Monoclinic Cd4Mg2Se5Te from first principles

Cd4Mg2Se5Te was built from Cd4Zn2Se5Te (Cm; itself made from CdSe by substitution) by replacing Zn by Mg.

We optimised the atoms and lattice with plane-wave HSE06 in our DFT code, keeping the symmetry. For comparison we relaxed it with r2SCAN (our DFT code) and the machine-learned potential PET-OMat-S.

Computing times, on virtual CPUs of a shared AMD EPYC server
Method | k-points | One run
HSE06 (our DFT code) | 4×4×2 | 2.2 min on 2 CPUs
r2SCAN (our DFT code) | 6×6×3 | 1.9 min on 2 CPUs
r2SCAN-L (VASP) | 6×6×3 | not given
GLLB-SC (GPAW) | 6×6×3 | not given
RS-DDH (VASP) | 3×3×2 | not given
PET-OMat-S | n/a | under 1 s on 1 CPU
One run is the wall time to compute the 12-atom cell from scratch, at fixed geometry with those k-points, plus any analysis of its bands, orbitals and charges, which differs between methods. One run of RS-DDH (VASP) leaves out the run for its permittivity. Semilocal runs correct the energies, forces and stresses of HSE06 (our DFT code) for a coarse k-mesh, and a single run's time leaves them out.

Spin-orbit coupling is left out of the properties listed below, though the crystal holds Te. The HSE06 k-mesh is coarse, which can put its gap about 0.05 eV off.

{"space_group": "Cm (No. 8)", "abc_angstrom": [16.068, 4.367, 10.37], "angles": [90, 105.46, 90], "sites": [["Mg", "2a", 0.3891, 0, 0.2613], ["Mg", "2a", 0.7707, 0, 0.5632], ["Se", "2a", 0.8465, 0, 0.817], ["Se", "2a", 0.2375, 0, 0.0973], ["Se", "2a", 0.5155, 0, 0.1512], ["Se", "2a", 0.1837, 0, 0.4912], ["Se", "2a", 0.5716, 0, 0.7665], ["Cd", "2a", 0.7233, 0, 0.9468], ["Cd", "2a", 0.4443, 0, 0.8866], ["Cd", "2a", 0.113, 0, 0.226], ["Cd", "2a", 0.0585, 0, 0.6152], ["Te", "2a", 0.898, 0, 0.426]]}

Property | HSE06 | r2SCAN | PET-OMat-S
Band gap (eV) | 1.90 | 1.51 | n/a
Formation energy (eV/atom) | −0.923 | −0.932 | −0.775
Volume per atom (Å³) | 29.22 | 29.12 | 30.02
Bulk modulus (GPa) | n/a | n/a | 43

In HSE06 the gap is direct. LDA in the program Quantum ESPRESSO disagrees on the band gap, giving 0.72 eV. PBEsol in our DFT code disagrees on the band gap, giving 0.93 eV.

At 0 K, HSE06 finds no imaginary vibration at the zone centre.